Relaxed structures: Sc2O3

Films of Sc2O3 with (0001) faces were cut to different thicknesses. Each has the bulk's composition, and bare surfaces. The in-plane lattice was held at the bulk's, and all atoms relaxed.

The (0001) surface of Sc2O3 (R-3c), 4.7 Å film, relaxed in PBEsol (Quantum ESPRESSO):
10
Lattice="5.3124 0 0 -2.6562 4.6007 0 0 0 17.0715" pbc="T T F"
Sc 2.656 1.534 6.841
O -0.829 1.534 7.377
O 1.742 3.116 7.377
O -0.914 4.551 7.377
Sc 0 0 8.536
Sc 0 3.067 8.536
O 0.829 1.534 9.694
O -1.742 3.116 9.694
O 0.914 4.552 9.694
Sc 2.656 1.534 10.23

The (0001) surface of Sc2O3 (R-3c), 7.1 Å film, relaxed in PBEsol (Quantum ESPRESSO):
15
Lattice="5.3124 0 0 -2.6562 4.6007 0 0 0 19.4305" pbc="T T F"
O 1.77 0 7.418
O -0.885 1.533 7.418
O 1.771 3.068 7.418
Sc 0 0 8.235
Sc 2.656 1.534 8.234
Sc 0 3.067 8.234
O 3.542 0.001 9.715
O 0.886 1.533 9.715
O 3.541 3.067 9.715
Sc 0 0 11.197
Sc 2.656 1.534 11.195
Sc 0 3.067 11.196
O 1.771 0.001 12.012
O 4.426 1.534 12.012
O 1.771 3.066 12.012

The (0001) surface of Sc2O3 (R-3c), 9.4 Å film, relaxed in PBEsol (Quantum ESPRESSO):
20
Lattice="5.3124 0 0 -2.6562 4.6007 0 0 0 21.7894" pbc="T T F"
O 1.629 0 7.385
O -0.815 1.411 7.385
O 1.841 3.19 7.385
Sc 2.656 1.534 7.983
Sc 0 3.067 7.984
Sc 0 0 8.558
O 3.335 0 9.604
O 0.988 1.712 9.604
O -1.668 2.889 9.604
Sc 2.656 1.534 10.894
Sc 0 3.067 10.895
O 1.977 0 12.186
O -0.989 1.712 12.186
O 1.668 2.888 12.186
Sc 0 0 13.231
Sc 2.656 1.534 13.805
Sc 0 3.067 13.807
O 3.683 0 14.405
O 0.815 1.411 14.405
O -1.842 3.19 14.405
